Na2ZnGeO4 (C2221)

The starting structure is that of LiAlO2 (P4_12_12), with Al replaced by equal parts of Zn and Ge and Li replaced by Na in one ordered arrangement.

How was it computed?
Quantum ESPRESSO relaxed the cell in PBEsol, with GBRV 1.5 ultrasoft PBEsol pseudopotentials, cutoffs of 45 Ry for the orbitals and 360 Ry for the density, and Gaussian smearing of 0.02 eV. That geometry also served for the hybrid HSE06@PBE (GPAW). A copy was also relaxed with the machine-learned potential SevenNet-0.

Computing times, on virtual CPUs of a shared server
Method | k-points | One run
PBEsol (Quantum ESPRESSO) | 5×5×4 | 2.1 min on 8 CPUs
SCAN (VASP) | 5×5×4 | not given
HSE06@PBE (GPAW) | 3×3×2 | not given
SevenNet-0 | n/a | under 1 s on 1 CPU
One run is the wall time to compute the 16-atom cell from scratch, at fixed geometry with those k-points, plus any analysis of its bands, orbitals and charges, which differs between methods.

Where are the atoms?
data_Na2ZnGeO4
_symmetry_space_group_name_H-M 'C2221'
_symmetry_Int_Tables_number 20
_cell_length_a 7.661
_cell_length_b 7.703
_cell_length_c 7.325
_cell_angle_alpha 90
_cell_angle_beta 90
_cell_angle_gamma 90
loop_
_atom_site_label
_atom_site_fract_x
_atom_site_fract_y
_atom_site_fract_z
O1 0.4526 0.1817 0.0255
O2 0.1913 0.0279 0.7971
Na1 0.7096 0 0
Na2 0 0.2003 0.25
Zn1 0 0.196 0.75
Ge1 0.3118 0 0

What does the calculation predict?
Property | Method and value
Band gap (eV) | PBEsol gives 2.63, HSE06@PBE gives 4.49
Formation energy (eV/atom) | PBEsol gives −1.746, SevenNet-0 gives −1.753
Volume per atom (Å³) | PBEsol gives 13.51, SevenNet-0 gives 14.12
Bulk modulus (GPa) | SevenNet-0 gives 64
Harmonic-mean electron mass (m_e) | PBEsol gives 0.360

In PBEsol the gap is indirect; the valence edge is mainly O p. Local-orbital PBE+D3(BJ) in the program CP2K has no result, as its relaxation didn't settle in 14 steps.

What is known of its stability?
At 0 K, SevenNet-0 finds a vibration that is very soft or unstable.